Relaxed structures: WSi2

In strained WSi2, one W atom in 9 was replaced by V, Cr or Mo. All runs used one cell of 27 atoms, in which the atoms and the lattice normal to the strained plane relaxed.

WSi2 (I4/mmm), under -1.2% of biaxial strain in the (001) plane, relaxed in PBEsol (VASP):
{"group": "I4/mmm", "cell": {"a": 3.165, "c": 7.853}, "sites": [["Si", "4e", 0, 0, 0.3343], ["W", "2a", 0, 0, 0]]}

V substituting for W in WSi2 (I4/mmm), under -1.2% of biaxial strain in the (001) plane, 1 in 9, relaxed in PBEsol (VASP):
{"group": "I4/mmm", "cell": {"a": 9.496, "c": 7.842}, "sites": [["Si", "4e", 0, 0, 0.3306], ["Si", "16m", 0.1646, 0.1646, 0.1643], ["Si", "16n", 0, 0.3329, 0.3337], ["V", "2a", 0, 0, 0], ["W", "8h", 0.1666, 0.1666, 0.5], ["W", "8i", 0, 0.3338, 0]]}

Cr substituting for W in WSi2 (I4/mmm), under -1.2% of biaxial strain in the (001) plane, 1 in 9, relaxed in PBEsol (VASP):
{"group": "I4/mmm", "cell": {"a": 9.496, "c": 7.811}, "sites": [["Cr", "2a", 0, 0, 0], ["Si", "4e", 0, 0, 0.3312], ["Si", "16m", 0.1642, 0.1642, 0.1637], ["Si", "16n", 0, 0.333, 0.3339], ["W", "8h", 0.1663, 0.1663, 0.5], ["W", "8i", 0, 0.3329, 0]]}

Mo substituting for W in WSi2 (I4/mmm), under -1.2% of biaxial strain in the (001) plane, 1 in 9, relaxed in PBEsol (VASP):
{"group": "I4/mmm", "cell": {"a": 9.496, "c": 7.853}, "sites": [["Mo", "2a", 0, 0, 0], ["Si", "4e", 0, 0, 0.3343], ["Si", "16m", 0.1665, 0.1665, 0.1655], ["Si", "16n", 0, 0.3332, 0.3342], ["W", "8h", 0.1666, 0.1666, 0.5], ["W", "8i", 0, 0.3332, 0]]}
